Relaxed structures from a DFT study of Ru on Mo's site in MoS2 (P63/mmc)

They can include metastable forms and reference structures, such as a clean host or a free molecule. Learned potentials proposed many of the starting structures, and made any amorphous part.

A periodic cell (Mo17RuS36, charge -2), relaxed in r2SCAN+rVV10:
54
Lattice="9.5196 0 0 4.7598 8.2442 0 0 0 12.4361" pbc="T T T"
S 4.786 0.917 1.549
S 7.953 6.424 1.532
S 11.107 6.431 1.544
S 1.617 0.864 1.552
S 3.138 3.644 1.572
S 6.325 3.677 1.56
S 9.49 3.709 1.555
S 4.765 6.386 1.562
S 8.096 1.011 1.678
Mo 3.186 1.789 3.115
Mo 6.31 1.867 3.116
Ru 9.77 1.969 3.114
Mo 4.728 4.561 3.113
Mo 7.869 4.639 3.115
Mo 11.071 4.611 3.112
Mo 6.368 7.246 3.112
Mo 9.525 7.332 3.113
Mo 12.7 7.275 3.108
S 8.096 1.006 4.55
S 1.62 0.866 4.679
S 4.784 0.913 4.679
S 3.138 3.649 4.655
S 6.326 3.682 4.665
S 9.489 3.715 4.674
S 4.759 6.389 4.663
S 7.952 6.426 4.694
S 11.115 6.435 4.677
S 3.183 1.838 7.764
S 6.352 1.829 7.76
S 9.529 1.838 7.757
S 4.77 4.585 7.766
S 7.939 4.583 7.769
S 11.113 4.583 7.762
S 6.351 7.335 7.769
S 9.532 7.337 7.761
S 12.697 7.337 7.76
Mo 1.594 0.928 9.319
Mo 4.775 0.918 9.323
Mo 7.946 0.927 9.322
Mo 3.186 3.675 9.321
Mo 6.36 3.658 9.322
Mo 9.534 3.665 9.323
Mo 4.766 6.427 9.321
Mo 7.951 6.428 9.321
Mo 11.114 6.423 9.321
S 3.18 1.839 10.88
S 6.355 1.831 10.887
S 9.531 1.836 10.885
S 4.77 4.585 10.878
S 7.94 4.584 10.872
S 11.115 4.586 10.878
S 6.351 7.337 10.874
S 9.533 7.334 10.883
S 12.695 7.335 10.88

A periodic cell (Mo17RuS36), relaxed in r2SCAN+rVV10:
54
Lattice="9.5196 0 0 4.7598 8.2442 0 0 0 12.4361" pbc="T T T"
S 9.523 3.779 1.51
S 4.76 6.329 1.541
S 7.937 6.431 1.536
S 11.1 6.439 1.538
S 1.462 0.915 1.635
S 4.757 0.934 1.566
S 8.061 0.914 1.638
S 3.149 3.64 1.563
S 6.377 3.64 1.563
Mo 3.137 1.814 3.11
Mo 6.375 1.814 3.109
Ru 9.517 2.104 3.109
Mo 4.757 4.528 3.11
Mo 7.962 4.619 3.109
Mo 11.077 4.617 3.109
Mo 6.313 7.213 3.109
Mo 12.716 7.217 3.107
Mo 9.512 7.346 3.109
S 1.463 0.914 4.585
S 8.061 0.913 4.58
S 4.758 0.933 4.653
S 3.149 3.639 4.656
S 6.378 3.64 4.655
S 9.523 3.78 4.708
S 4.759 6.33 4.676
S 7.937 6.431 4.682
S 11.102 6.439 4.679
S 3.171 1.826 7.773
S 6.347 1.825 7.774
S 9.519 1.829 7.775
S 4.76 4.571 7.775
S 7.931 4.576 7.776
S 11.107 4.576 7.775
S 6.346 7.324 7.775
S 9.519 7.325 7.776
S 12.694 7.323 7.775
Mo 1.59 0.916 9.328
Mo 4.764 0.916 9.327
Mo 7.938 0.915 9.328
Mo 3.178 3.662 9.328
Mo 6.352 3.661 9.328
Mo 9.524 3.664 9.328
Mo 4.765 6.409 9.328
Mo 7.937 6.413 9.328
Mo 11.111 6.413 9.327
S 3.172 1.826 10.883
S 6.347 1.825 10.883
S 9.519 1.829 10.881
S 4.76 4.571 10.881
S 7.931 4.576 10.88
S 11.107 4.576 10.88
S 6.345 7.324 10.881
S 9.521 7.325 10.881
S 12.694 7.322 10.881

A periodic cell (Mo17RuS36, atomic moments summing to 1.8 μB), relaxed in r2SCAN+rVV10:
54
Lattice="9.5196 0 0 4.7598 8.2442 0 0 0 12.4361" pbc="T T T"
S 4.766 0.904 1.532
S 9.519 3.703 1.542
S 4.764 6.392 1.55
S 7.94 6.419 1.546
S 1.529 0.949 1.62
S 7.961 0.925 1.594
S 3.176 3.655 1.558
S 6.356 3.656 1.558
S 11.104 6.413 1.554
Mo 3.214 1.818 3.109
Mo 6.318 1.819 3.11
Ru 9.471 1.93 3.109
Mo 4.764 4.563 3.109
Mo 7.929 4.596 3.109
Mo 11.113 4.582 3.109
Mo 6.343 7.279 3.109
Mo 9.515 7.334 3.109
Mo 12.701 7.28 3.109
S 1.53 0.947 4.6
S 7.962 0.924 4.626
S 4.764 0.903 4.687
S 3.176 3.655 4.66
S 6.356 3.656 4.66
S 9.518 3.702 4.674
S 4.764 6.391 4.668
S 7.94 6.418 4.672
S 11.105 6.412 4.664
S 3.173 1.83 7.774
S 6.347 1.829 7.774
S 9.52 1.831 7.775
S 4.761 4.578 7.775
S 7.934 4.579 7.775
S 11.107 4.578 7.775
S 6.347 7.328 7.774
S 9.52 7.327 7.775
S 12.694 7.327 7.774
Mo 1.591 0.919 9.328
Mo 4.765 0.918 9.328
Mo 7.939 0.919 9.328
Mo 3.179 3.665 9.328
Mo 6.352 3.666 9.328
Mo 9.525 3.666 9.328
Mo 4.765 6.415 9.327
Mo 7.938 6.415 9.328
Mo 11.112 6.415 9.328
S 3.173 1.829 10.882
S 6.347 1.829 10.882
S 9.52 1.83 10.881
S 4.761 4.577 10.881
S 7.933 4.578 10.881
S 11.107 4.578 10.881
S 6.346 7.327 10.881
S 9.521 7.326 10.881
S 12.694 7.326 10.881

A periodic cell (Mo17RuS36, charge +2), relaxed in r2SCAN+rVV10:
54
Lattice="9.5196 0 0 4.7598 8.2442 0 0 0 12.4361" pbc="T T T"
S 4.761 0.916 1.54
S 3.174 3.662 1.53
S 6.346 3.663 1.53
S 4.76 6.411 1.529
S 7.934 6.414 1.524
S 11.106 6.413 1.535
S 1.553 0.931 1.562
S 7.971 0.937 1.564
S 9.516 3.643 1.557
Mo 3.167 1.83 3.093
Mo 6.345 1.83 3.093
Ru 9.526 1.834 3.101
Mo 4.755 4.574 3.091
Mo 7.922 4.582 3.093
Mo 11.105 4.576 3.09
Mo 6.343 7.315 3.09
Mo 9.515 7.323 3.091
Mo 12.692 7.322 3.09
S 1.574 0.917 4.635
S 4.76 0.915 4.645
S 7.961 0.927 4.627
S 9.518 3.651 4.63
S 11.107 6.413 4.646
S 3.173 3.665 4.651
S 6.347 3.664 4.653
S 4.76 6.408 4.652
S 7.935 6.414 4.658
S 3.173 1.829 7.764
S 6.345 1.828 7.764
S 9.519 1.831 7.765
S 4.759 4.579 7.766
S 7.934 4.579 7.762
S 11.105 4.579 7.762
S 6.347 7.327 7.763
S 9.518 7.327 7.763
S 12.692 7.327 7.762
Mo 1.592 0.919 9.315
Mo 4.764 0.918 9.316
Mo 7.937 0.919 9.314
Mo 3.177 3.667 9.314
Mo 6.353 3.667 9.313
Mo 9.524 3.668 9.313
Mo 4.765 6.418 9.316
Mo 7.938 6.416 9.314
Mo 11.11 6.416 9.313
S 3.172 1.83 10.867
S 6.346 1.83 10.866
S 9.519 1.831 10.863
S 4.76 4.578 10.863
S 7.934 4.579 10.866
S 11.104 4.58 10.865
S 6.347 7.328 10.866
S 9.519 7.325 10.866
S 12.69 7.328 10.865

A periodic cell (Mo17RuS36, charge -1, atomic moments summing to 0.9 μB), relaxed in r2SCAN+rVV10:
54
Lattice="9.5196 0 0 4.7598 8.2442 0 0 0 12.4361" pbc="T T T"
S 4.766 0.918 1.532
S 9.521 3.781 1.5
S 4.763 6.343 1.543
S 7.938 6.428 1.543
S 11.099 6.429 1.544
S 1.471 0.936 1.644
S 8.044 0.923 1.642
S 3.156 3.637 1.564
S 6.369 3.638 1.566
Mo 3.194 1.801 3.108
Mo 6.331 1.806 3.111
Ru 9.5 2.095 3.11
Mo 4.757 4.537 3.109
Mo 7.952 4.612 3.108
Mo 11.088 4.602 3.109
Mo 6.32 7.225 3.109
Mo 12.713 7.22 3.108
Mo 9.511 7.352 3.109
S 1.472 0.933 4.578
S 8.044 0.921 4.578
S 4.76 0.916 4.688
S 3.155 3.636 4.652
S 6.37 3.641 4.651
S 9.518 3.78 4.716
S 4.762 6.341 4.675
S 7.938 6.427 4.676
S 11.101 6.429 4.673
S 3.172 1.826 7.771
S 6.347 1.824 7.772
S 9.519 1.83 7.772
S 4.761 4.572 7.772
S 7.933 4.576 7.774
S 11.108 4.575 7.774
S 6.345 7.324 7.773
S 9.52 7.326 7.773
S 12.696 7.325 7.772
Mo 1.589 0.917 9.328
Mo 4.763 0.915 9.328
Mo 7.94 0.916 9.328
Mo 3.179 3.66 9.328
Mo 6.351 3.661 9.327
Mo 9.524 3.663 9.329
Mo 4.764 6.41 9.327
Mo 7.938 6.414 9.328
Mo 11.112 6.414 9.327
S 3.172 1.826 10.885
S 6.347 1.825 10.884
S 9.52 1.828 10.886
S 4.761 4.572 10.884
S 7.931 4.576 10.88
S 11.108 4.576 10.881
S 6.344 7.323 10.881
S 9.521 7.324 10.884
S 12.695 7.323 10.881

A periodic cell (Mo17RuS36, charge +1, atomic moments summing to 0.9 μB), relaxed in r2SCAN+rVV10:
54
Lattice="9.5196 0 0 4.7598 8.2442 0 0 0 12.4361" pbc="T T T"
S 9.521 3.714 1.547
S 4.759 6.376 1.544
S 7.938 6.421 1.539
S 11.102 6.425 1.547
S 1.521 0.92 1.601
S 4.758 0.924 1.562
S 7.998 0.923 1.599
S 3.166 3.653 1.555
S 6.36 3.654 1.554
Mo 3.154 1.824 3.11
Mo 6.357 1.825 3.11
Ru 9.515 1.962 3.11
Mo 4.759 4.554 3.109
Mo 7.941 4.6 3.109
Mo 11.096 4.594 3.109
Mo 6.333 7.262 3.109
Mo 9.514 7.332 3.109
Mo 12.702 7.272 3.108
S 1.522 0.918 4.619
S 7.998 0.922 4.62
S 4.758 0.923 4.657
S 3.166 3.653 4.664
S 6.361 3.653 4.665
S 9.521 3.714 4.671
S 4.759 6.375 4.674
S 7.938 6.42 4.679
S 11.104 6.425 4.671
S 3.172 1.828 7.775
S 6.346 1.828 7.775
S 9.519 1.831 7.777
S 4.76 4.576 7.777
S 7.933 4.578 7.775
S 11.106 4.578 7.775
S 6.346 7.327 7.776
S 9.519 7.327 7.776
S 12.693 7.326 7.776
Mo 1.591 0.919 9.328
Mo 4.764 0.918 9.328
Mo 7.938 0.918 9.328
Mo 3.178 3.665 9.328
Mo 6.352 3.665 9.328
Mo 9.524 3.667 9.327
Mo 4.765 6.414 9.328
Mo 7.938 6.415 9.328
Mo 11.111 6.415 9.327
S 3.173 1.829 10.881
S 6.347 1.828 10.881
S 9.519 1.831 10.879
S 4.76 4.575 10.879
S 7.933 4.578 10.879
S 11.106 4.578 10.88
S 6.346 7.326 10.88
S 9.52 7.326 10.88
S 12.693 7.325 10.88

A periodic cell (Mo17RuS36, charge -1, atomic moments summing to 0.8 μB), relaxed in r2SCAN+rVV10:
54
Lattice="9.5196 0 0 4.7598 8.2442 0 0 0 12.4361" pbc="T T T"
S 1.696 0.855 1.481
S 4.77 0.916 1.544
S 7.948 6.398 1.546
S 7.941 1.019 1.619
S 3.112 3.673 1.567
S 6.273 3.713 1.566
S 11.102 6.421 1.57
S 4.729 6.458 1.563
S 9.447 3.565 1.657
Ru 9.719 1.621 3.045
Mo 3.169 1.798 3.108
Mo 6.246 1.91 3.13
Mo 4.696 4.615 3.114
Mo 7.823 4.621 3.143
Mo 11.047 4.579 3.115
Mo 6.39 7.34 3.092
Mo 9.515 7.327 3.118
Mo 12.665 7.385 3.117
S 7.936 1.036 4.617
S 1.638 0.878 4.678
S 4.749 0.91 4.691
S 3.112 3.668 4.657
S 6.255 3.72 4.687
S 9.438 3.684 4.694
S 7.931 6.434 4.689
S 11.101 6.421 4.665
S 4.738 6.469 4.652
S 3.158 1.834 7.77
S 6.331 1.834 7.767
S 9.506 1.832 7.769
S 4.74 4.583 7.769
S 7.917 4.58 7.767
S 11.086 4.581 7.765
S 6.33 7.327 7.771
S 9.506 7.329 7.768
S 12.675 7.333 7.767
Mo 1.575 0.918 9.325
Mo 4.749 0.92 9.324
Mo 7.919 0.922 9.324
Mo 3.156 3.67 9.325
Mo 6.332 3.669 9.325
Mo 9.506 3.668 9.323
Mo 4.744 6.418 9.324
Mo 7.921 6.414 9.323
Mo 11.093 6.413 9.325
S 3.159 1.834 10.878
S 6.331 1.834 10.88
S 9.505 1.831 10.88
S 4.74 4.582 10.879
S 7.918 4.579 10.88
S 11.086 4.58 10.883
S 6.331 7.325 10.878
S 9.504 7.327 10.878
S 12.675 7.332 10.881

A periodic cell (Mo17RuS36, charge -2), relaxed in r2SCAN+rVV10:
54
Lattice="9.5196 0 0 4.7598 8.2442 0 0 0 12.4361" pbc="T T T"
S 9.421 3.929 1.327
S 4.737 0.941 1.545
S 3.097 3.664 1.548
S 6.242 3.717 1.516
S 7.916 6.499 1.518
S 11.114 6.485 1.542
S 1.587 0.893 1.602
S 4.745 6.491 1.587
S 7.978 1.109 1.656
Mo 11.007 4.602 3.035
Mo 7.833 4.652 3.01
Mo 3.138 1.804 3.13
Mo 6.243 1.925 3.103
Mo 4.682 4.615 3.092
Mo 9.511 7.349 3.095
Mo 12.655 7.41 3.118
Mo 6.412 7.339 3.165
Ru 9.693 1.474 3.307
S 9.435 3.547 4.454
S 3.075 3.699 4.626
S 6.29 3.739 4.627
S 11.087 6.407 4.626
S 4.76 0.934 4.679
S 7.872 0.979 4.676
S 4.723 6.44 4.663
S 7.976 6.374 4.665
S 1.749 0.821 4.815
S 3.167 1.834 7.792
S 6.338 1.835 7.792
S 9.51 1.835 7.788
S 4.748 4.584 7.789
S 7.923 4.578 7.793
S 11.092 4.581 7.791
S 6.339 7.325 7.79
S 9.51 7.331 7.793
S 12.678 7.329 7.789
Mo 1.581 0.918 9.343
Mo 4.758 0.923 9.348
Mo 7.928 0.92 9.345
Mo 3.164 3.669 9.345
Mo 6.34 3.667 9.345
Mo 4.752 6.421 9.345
Mo 7.926 6.413 9.348
Mo 11.1 6.416 9.35
Mo 9.514 3.672 9.352
S 3.162 1.833 10.903
S 6.342 1.832 10.911
S 9.512 1.831 10.902
S 4.746 4.586 10.899
S 7.923 4.581 10.909
S 11.094 4.582 10.911
S 6.336 7.329 10.902
S 9.509 7.326 10.905
S 12.682 7.333 10.906

A periodic cell (Mo37RuS76, charge -2), relaxed in r2SCAN+rVV10:
114
Lattice="-11.1062 -8.2442 0 1.5866 -13.7404 0 -3.1732 -5.4962 12.4361" pbc="T T T"
S -1.593 -15.562 1.544
S -3.165 -12.839 1.539
S -7.907 -10.113 1.536
S -0.02 -7.289 1.541
S -7.916 -21.14 1.561
S -9.57 -18.272 1.558
S -6.376 -18.343 1.565
S -7.947 -15.574 1.557
S -4.767 -15.587 1.563
S -9.522 -12.827 1.556
S -6.341 -12.844 1.556
S -11.11 -10.103 1.561
S -4.764 -10.096 1.558
S -1.609 -10.064 1.561
S -6.349 -7.347 1.558
S -3.189 -7.326 1.556
S -4.781 -4.583 1.559
S -1.613 -4.574 1.558
S 0.134 -12.742 1.664
Mo -6.348 -20.196 3.113
Ru -9.283 -20.015 3.112
Mo -7.968 -17.392 3.113
Mo -4.783 -17.42 3.113
Mo -6.352 -14.668 3.112
Mo -3.171 -14.657 3.112
Mo 0.003 -14.713 3.113
Mo -9.534 -14.65 3.112
Mo -11.121 -11.923 3.113
Mo -7.919 -11.918 3.112
Mo -4.749 -11.936 3.112
Mo -1.643 -11.879 3.112
Mo -9.487 -9.277 3.113
Mo -6.348 -9.185 3.112
Mo -3.193 -9.161 3.112
Mo -0.081 -9.078 3.113
Mo -4.77 -6.416 3.113
Mo -1.599 -6.399 3.112
Mo -3.2 -3.647 3.112
S -10.974 -20.987 4.561
S -7.915 -21.139 4.666
S -9.569 -18.269 4.67
S -6.375 -18.343 4.661
S -3.193 -18.323 4.666
S -7.947 -15.573 4.668
S -4.767 -15.586 4.661
S -1.593 -15.561 4.681
S -11.127 -15.532 4.684
S -9.522 -12.826 4.668
S -6.341 -12.844 4.668
S -3.166 -12.838 4.685
S -11.109 -10.104 4.665
S -7.906 -10.113 4.689
S -4.764 -10.096 4.666
S -1.61 -10.065 4.664
S -6.349 -7.348 4.666
S -3.188 -7.327 4.668
S -1.613 -4.575 4.667
S -11.105 -22.898 7.77
S -9.517 -20.152 7.77
S -6.346 -20.152 7.77
S -11.105 -17.403 7.77
S -7.933 -17.405 7.768
S -4.757 -17.404 7.775
S -1.585 -17.403 7.772
S -12.694 -14.654 7.774
S -9.52 -14.655 7.772
S -6.345 -14.656 7.773
S -3.172 -14.657 7.772
S -11.105 -11.91 7.773
S -7.933 -11.908 7.775
S -4.759 -11.907 7.772
S -1.583 -11.909 7.768
S -9.519 -9.161 7.773
S -6.346 -9.158 7.773
S -3.173 -9.158 7.771
S -4.758 -6.411 7.775
Mo -9.521 -23.818 9.33
Mo -11.105 -21.068 9.328
Mo -7.932 -21.068 9.328
Mo -12.692 -18.321 9.327
Mo -9.519 -18.321 9.327
Mo -6.346 -18.322 9.329
Mo -3.17 -18.319 9.331
Mo -11.106 -15.572 9.329
Mo -7.933 -15.572 9.328
Mo -4.76 -15.572 9.33
Mo -1.585 -15.572 9.33
Mo -12.693 -12.824 9.332
Mo -9.519 -12.825 9.331
Mo -6.346 -12.825 9.33
Mo -3.172 -12.825 9.328
Mo -7.933 -10.076 9.33
Mo -4.759 -10.076 9.329
Mo -6.347 -7.327 9.331
Mo -3.173 -7.328 9.331
S -11.106 -22.899 10.888
S -7.934 -22.9 10.885
S -12.692 -20.151 10.885
S -9.518 -20.151 10.885
S -6.346 -20.15 10.887
S -11.106 -17.406 10.884
S -7.933 -17.404 10.885
S -4.756 -17.404 10.889
S -1.584 -17.402 10.889
S -12.692 -14.656 10.888
S -9.518 -14.657 10.887
S -6.347 -14.655 10.887
S -3.172 -14.655 10.887
S -11.106 -11.908 10.89
S -7.932 -11.907 10.887
S -4.758 -11.908 10.885
S -6.345 -9.159 10.887
S -3.171 -9.161 10.887
S -4.758 -6.409 10.89

A periodic cell (Mo37RuS76), relaxed in r2SCAN+rVV10:
114
Lattice="-11.1062 -8.2442 0 1.5866 -13.7404 0 -3.1732 -5.4962 12.4361" pbc="T T T"
S -9.52 -18.212 1.514
S -1.589 -15.596 1.535
S -11.109 -10.153 1.545
S -7.928 -10.099 1.534
S -8.05 -21.079 1.625
S -6.367 -18.339 1.556
S -4.749 -15.585 1.556
S -7.917 -15.549 1.551
S -9.502 -12.838 1.551
S -6.318 -12.828 1.552
S -3.131 -12.836 1.554
S 0.116 -12.829 1.622
S -4.755 -10.085 1.558
S -1.57 -10.09 1.557
S -6.388 -7.345 1.554
S -3.195 -7.344 1.552
S -0.012 -7.302 1.553
S -4.78 -4.6 1.554
S -1.609 -4.602 1.552
Mo -6.386 -20.173 3.109
Ru -9.517 -19.892 3.108
Mo -7.947 -17.37 3.109
Mo -4.774 -17.42 3.109
Mo 0.02 -14.769 3.109
Mo -6.326 -14.654 3.109
Mo -3.152 -14.67 3.109
Mo -9.512 -14.65 3.108
Mo -11.108 -11.955 3.109
Mo -7.909 -11.915 3.108
Mo -4.73 -11.918 3.109
Mo -1.546 -11.925 3.108
Mo -9.537 -9.28 3.109
Mo -6.361 -9.176 3.109
Mo -3.167 -9.171 3.109
Mo 0.017 -9.124 3.109
Mo -4.789 -6.431 3.109
Mo -1.612 -6.42 3.108
Mo -3.195 -3.678 3.109
S -10.991 -21.074 4.596
S -8.05 -21.079 4.593
S -6.367 -18.339 4.662
S -3.193 -18.341 4.664
S -9.52 -18.212 4.704
S -4.749 -15.585 4.662
S -1.588 -15.597 4.682
S -11.118 -15.547 4.664
S -7.917 -15.549 4.667
S -9.502 -12.838 4.666
S -6.318 -12.828 4.665
S -3.131 -12.836 4.663
S -11.109 -10.153 4.672
S -7.928 -10.099 4.684
S -4.755 -10.085 4.66
S -1.57 -10.09 4.66
S -6.388 -7.345 4.663
S -3.195 -7.344 4.665
S -1.609 -4.602 4.665
S -11.105 -22.898 7.769
S -6.347 -20.152 7.77
S -9.518 -20.149 7.772
S -11.105 -17.401 7.773
S -7.931 -17.402 7.773
S -4.759 -17.404 7.771
S -1.585 -17.404 7.77
S -12.693 -14.656 7.774
S -9.519 -14.656 7.774
S -6.346 -14.656 7.772
S -3.173 -14.655 7.769
S -11.106 -11.91 7.772
S -7.933 -11.908 7.772
S -4.759 -11.908 7.769
S -1.583 -11.908 7.768
S -9.519 -9.158 7.77
S -6.346 -9.159 7.77
S -3.172 -9.159 7.771
S -4.759 -6.412 7.772
Mo -9.519 -23.817 9.325
Mo -11.105 -21.067 9.325
Mo -7.933 -21.068 9.327
Mo -12.692 -18.321 9.326
Mo -9.519 -18.319 9.328
Mo -6.345 -18.321 9.327
Mo -3.172 -18.32 9.326
Mo -11.106 -15.572 9.33
Mo -7.932 -15.572 9.329
Mo -4.759 -15.573 9.326
Mo -1.586 -15.572 9.324
Mo -12.693 -12.824 9.327
Mo -9.52 -12.824 9.329
Mo -6.346 -12.824 9.327
Mo -3.172 -12.824 9.324
Mo -7.933 -10.076 9.326
Mo -4.76 -10.077 9.325
Mo -6.346 -7.328 9.327
Mo -3.173 -7.329 9.328
S -11.105 -22.899 10.88
S -7.933 -22.9 10.881
S -12.692 -20.152 10.88
S -9.518 -20.151 10.883
S -6.345 -20.152 10.882
S -11.106 -17.404 10.883
S -7.93 -17.404 10.884
S -4.757 -17.405 10.884
S -1.586 -17.401 10.881
S -12.693 -14.654 10.885
S -9.519 -14.655 10.885
S -6.344 -14.655 10.883
S -3.172 -14.654 10.88
S -11.107 -11.907 10.884
S -7.932 -11.907 10.883
S -4.758 -11.908 10.881
S -6.346 -9.161 10.881
S -3.173 -9.162 10.882
S -4.76 -6.41 10.883

A periodic cell (Mo37RuS76, charge +2), relaxed in r2SCAN+rVV10:
114
Lattice="-11.1062 -8.2442 0 1.5866 -13.7404 0 -3.1732 -5.4962 12.4361" pbc="T T T"
S -6.346 -18.321 1.548
S -7.934 -15.574 1.548
S -4.758 -15.573 1.547
S -1.586 -15.571 1.549
S -9.521 -12.827 1.547
S -3.172 -12.825 1.549
S -11.107 -10.079 1.548
S -7.933 -10.077 1.549
S -4.761 -10.075 1.548
S -1.588 -10.076 1.548
S -6.349 -7.329 1.549
S -3.178 -7.328 1.548
S 0 -7.33 1.548
S -4.758 -4.578 1.549
S -1.586 -4.585 1.548
S -7.951 -21.061 1.569
S -9.52 -18.339 1.569
S -6.346 -12.825 1.552
S 0.017 -12.815 1.57
Ru -9.519 -20.153 3.107
Mo -6.348 -20.157 3.107
Mo -7.936 -17.403 3.107
Mo -4.76 -17.404 3.106
Mo -9.52 -14.657 3.106
Mo -6.344 -14.661 3.106
Mo -3.174 -14.657 3.106
Mo -0.002 -14.655 3.107
Mo -11.106 -11.911 3.106
Mo -7.937 -11.911 3.106
Mo -4.759 -11.905 3.106
Mo -1.587 -11.912 3.107
Mo -9.517 -9.162 3.107
Mo -6.347 -9.162 3.107
Mo -3.175 -9.161 3.106
Mo 0.001 -9.158 3.107
Mo -4.763 -6.409 3.106
Mo -1.59 -6.417 3.106
Mo -3.17 -3.665 3.106
S -7.949 -21.062 4.646
S -9.52 -18.338 4.645
S 0.015 -12.816 4.645
S -6.346 -18.321 4.665
S -3.171 -18.318 4.663
S -11.106 -15.573 4.663
S -7.934 -15.573 4.663
S -4.758 -15.573 4.664
S -1.586 -15.572 4.663
S -9.521 -12.827 4.665
S -6.346 -12.825 4.66
S -3.173 -12.825 4.663
S -11.107 -10.08 4.665
S -7.933 -10.077 4.664
S -4.761 -10.075 4.665
S -1.589 -10.076 4.665
S -6.348 -7.329 4.664
S -3.178 -7.328 4.663
S -1.586 -4.585 4.663
S -11.106 -22.898 7.771
S -9.519 -20.151 7.775
S -6.347 -20.154 7.771
S -11.104 -17.404 7.771
S -7.934 -17.404 7.772
S -4.76 -17.404 7.771
S -1.586 -17.404 7.769
S -12.691 -14.657 7.771
S -9.518 -14.656 7.771
S -6.346 -14.656 7.772
S -3.173 -14.656 7.771
S -11.104 -11.907 7.771
S -7.932 -11.907 7.771
S -4.759 -11.908 7.771
S -1.585 -11.908 7.771
S -9.518 -9.159 7.772
S -6.346 -9.16 7.771
S -3.172 -9.16 7.772
S -4.759 -6.413 7.771
Mo -9.519 -23.816 9.326
Mo -11.106 -21.068 9.328
Mo -7.932 -21.068 9.329
Mo -12.691 -18.319 9.326
Mo -9.519 -18.319 9.329
Mo -6.346 -18.32 9.325
Mo -3.173 -18.32 9.323
Mo -11.104 -15.571 9.326
Mo -7.932 -15.572 9.327
Mo -4.759 -15.572 9.326
Mo -1.586 -15.571 9.324
Mo -12.692 -12.823 9.323
Mo -9.518 -12.823 9.326
Mo -6.345 -12.823 9.326
Mo -3.172 -12.823 9.326
Mo -7.932 -10.076 9.327
Mo -4.759 -10.076 9.326
Mo -6.346 -7.328 9.326
Mo -3.172 -7.327 9.326
S -11.107 -22.901 10.882
S -7.933 -22.901 10.881
S -12.693 -20.151 10.882
S -9.519 -20.152 10.884
S -6.345 -20.152 10.881
S -11.106 -17.403 10.882
S -7.931 -17.404 10.882
S -4.758 -17.405 10.88
S -1.586 -17.404 10.876
S -12.691 -14.654 10.88
S -9.518 -14.655 10.881
S -6.345 -14.656 10.881
S -3.171 -14.656 10.881
S -11.106 -11.909 10.88
S -7.932 -11.908 10.881
S -4.759 -11.908 10.881
S -6.345 -9.16 10.881
S -3.172 -9.159 10.88
S -4.76 -6.41 10.88

A periodic cell (Mo37RuS76, charge -1, atomic moments summing to 0.9 μB), relaxed in r2SCAN+rVV10:
114
Lattice="-11.1062 -8.2442 0 1.5866 -13.7404 0 -3.1732 -5.4962 12.4361" pbc="T T T"
S -9.518 -18.209 1.505
S -1.589 -15.586 1.536
S -9.5 -12.825 1.55
S -3.153 -12.84 1.546
S -11.105 -10.127 1.549
S -7.921 -10.086 1.534
S -6.353 -7.345 1.545
S -8.034 -21.052 1.634
S -6.355 -18.336 1.558
S -7.919 -15.553 1.555
S -4.752 -15.583 1.557
S -6.326 -12.825 1.552
S 0.1 -12.812 1.626
S -4.751 -10.085 1.56
S -1.574 -10.089 1.558
S -3.176 -7.339 1.552
S -0.001 -7.305 1.557
S -4.768 -4.595 1.556
S -1.598 -4.591 1.554
Mo -6.327 -20.17 3.109
Ru -9.527 -19.899 3.109
Mo -7.933 -17.378 3.109
Mo -4.767 -17.418 3.109
Mo 0.014 -14.756 3.109
Mo -3.157 -14.666 3.109
Mo -9.508 -14.639 3.109
Mo -6.331 -14.65 3.109
Mo -11.101 -11.937 3.109
Mo -7.908 -11.903 3.108
Mo -4.738 -11.92 3.109
Mo -1.592 -11.923 3.109
Mo -9.522 -9.261 3.108
Mo -6.349 -9.168 3.109
Mo -3.163 -9.167 3.109
Mo 0.006 -9.131 3.109
Mo -4.767 -6.43 3.109
Mo -1.596 -6.413 3.108
Mo -3.186 -3.667 3.109
S -11.007 -21.057 4.592
S -8.034 -21.052 4.584
S -6.355 -18.336 4.66
S -3.181 -18.335 4.662
S -9.517 -18.208 4.713
S -7.919 -15.553 4.662
S -4.752 -15.583 4.661
S -1.589 -15.586 4.682
S -11.108 -15.549 4.66
S -9.5 -12.825 4.667
S -6.327 -12.825 4.665
S -3.153 -12.84 4.672
S -11.104 -10.127 4.668
S -7.921 -10.086 4.683
S -4.751 -10.085 4.658
S -1.573 -10.089 4.66
S -6.353 -7.346 4.673
S -3.176 -7.34 4.665
S -1.598 -4.591 4.663
S -11.105 -22.898 7.769
S -6.347 -20.152 7.769
S -9.519 -20.15 7.77
S -11.106 -17.402 7.772
S -7.932 -17.403 7.771
S -4.759 -17.404 7.771
S -1.585 -17.403 7.77
S -12.693 -14.655 7.773
S -9.519 -14.655 7.773
S -6.345 -14.656 7.772
S -3.172 -14.656 7.77
S -11.105 -11.909 7.772
S -7.933 -11.908 7.772
S -4.759 -11.908 7.77
S -1.584 -11.908 7.768
S -9.52 -9.158 7.769
S -6.346 -9.159 7.77
S -3.172 -9.159 7.771
S -4.759 -6.412 7.772
Mo -9.519 -23.817 9.326
Mo -11.105 -21.067 9.326
Mo -7.934 -21.068 9.327
Mo -12.692 -18.321 9.326
Mo -9.519 -18.32 9.327
Mo -6.345 -18.321 9.327
Mo -3.172 -18.32 9.327
Mo -11.106 -15.572 9.329
Mo -7.932 -15.572 9.328
Mo -4.759 -15.573 9.327
Mo -1.586 -15.572 9.326
Mo -12.694 -12.824 9.328
Mo -9.52 -12.824 9.329
Mo -6.346 -12.824 9.327
Mo -3.172 -12.824 9.325
Mo -7.933 -10.075 9.326
Mo -4.76 -10.077 9.326
Mo -6.346 -7.328 9.327
Mo -3.173 -7.329 9.329
S -11.105 -22.899 10.882
S -7.933 -22.9 10.882
S -12.692 -20.152 10.882
S -9.519 -20.151 10.884
S -6.346 -20.152 10.882
S -11.106 -17.404 10.884
S -7.931 -17.404 10.884
S -4.757 -17.405 10.885
S -1.586 -17.402 10.883
S -12.693 -14.654 10.886
S -9.518 -14.655 10.885
S -6.345 -14.656 10.884
S -3.172 -14.655 10.882
S -11.107 -11.907 10.886
S -7.932 -11.907 10.884
S -4.758 -11.908 10.882
S -6.346 -9.16 10.883
S -3.172 -9.162 10.883
S -4.759 -6.41 10.885
